Crystal record: In4PbTe3 (I4/mcm)

This crystal was built from Tl4PbTe3 (I4/mcm) by replacing Tl by In.

Method
We optimised the atoms and lattice with plane-wave r2SCAN in VASP, keeping the symmetry. We then ran the hybrid PBE0 (VASP) on the result. For comparison we relaxed it with PBEsol (Quantum ESPRESSO) and the machine-learned potential PET-OMAD-S.

Computing times, on virtual CPUs of a shared Intel Xeon server
Method | k-points | One run
r2SCAN (VASP) | 4×4×4 | not given
r2SCAN (GPAW) | 4×4×4 | 6.4 min on 8 CPUs
PBEsol (Quantum ESPRESSO) | 4×4×4 | not given
rSCAN (VASP) | 4×4×4 | not given
PBE0 (VASP) | 2×2×2 | not given
PET-OMAD-S | n/a | under 1 s on 1 CPU
One run is the wall time to compute the 16-atom cell from scratch, at fixed geometry with those k-points, plus any analysis of its bands, orbitals and charges, which differs between methods.

Spin-orbit coupling is left out of the properties listed below, though the crystal holds Pb and Te. A review of the runs doubts the band gap from PBE0 (VASP), as the k-points may have missed a band edge, or a crossing of bands. A review of the runs doubts the band gap from PBE0 (VASP), as the k-mesh, or the interpolation on it, may be too coarse.

Structure
The crystal is tetragonal (I4/mcm). Its primitive cell in POSCAR format:
In4PbTe3
1.0
-4.4121 4.4121 6.4486
4.4121 -4.4121 6.4486
4.4121 4.4121 -6.4486
Te In Pb
6 8 2
Direct
0.164 0.336 0.5
0.664 0.164 0.8281
0.75 0.75 0
0.25 0.25 0
0.336 0.836 0.1719
0.836 0.664 0.5
0.0177 0.5177 0.2077
0.69 0.19 0.2077
0.31 0.81 0.7923
0.81 0.0177 0.5
0.5177 0.31 0.5
0.19 0.9823 0.5
0.4823 0.69 0.5
0.9823 0.4823 0.7923
0 0 0
0.5 0.5 0

Properties
Band gap (eV): r2SCAN gives 0.00, PBE0 gives 0.63, PBEsol gives 0.00
Formation energy (eV/atom): r2SCAN gives −0.281, PBEsol gives −0.214, PET-OMAD-S gives −0.209
Volume per atom (Å³): r2SCAN gives 31.38, PBEsol gives 29.27, PET-OMAD-S gives 29.32
Bulk modulus (GPa): PET-OMAD-S gives 33

It has no band gap in r2SCAN.

Stability
At 0 K, PET-OMAD-S finds a vibration that is very soft or unstable.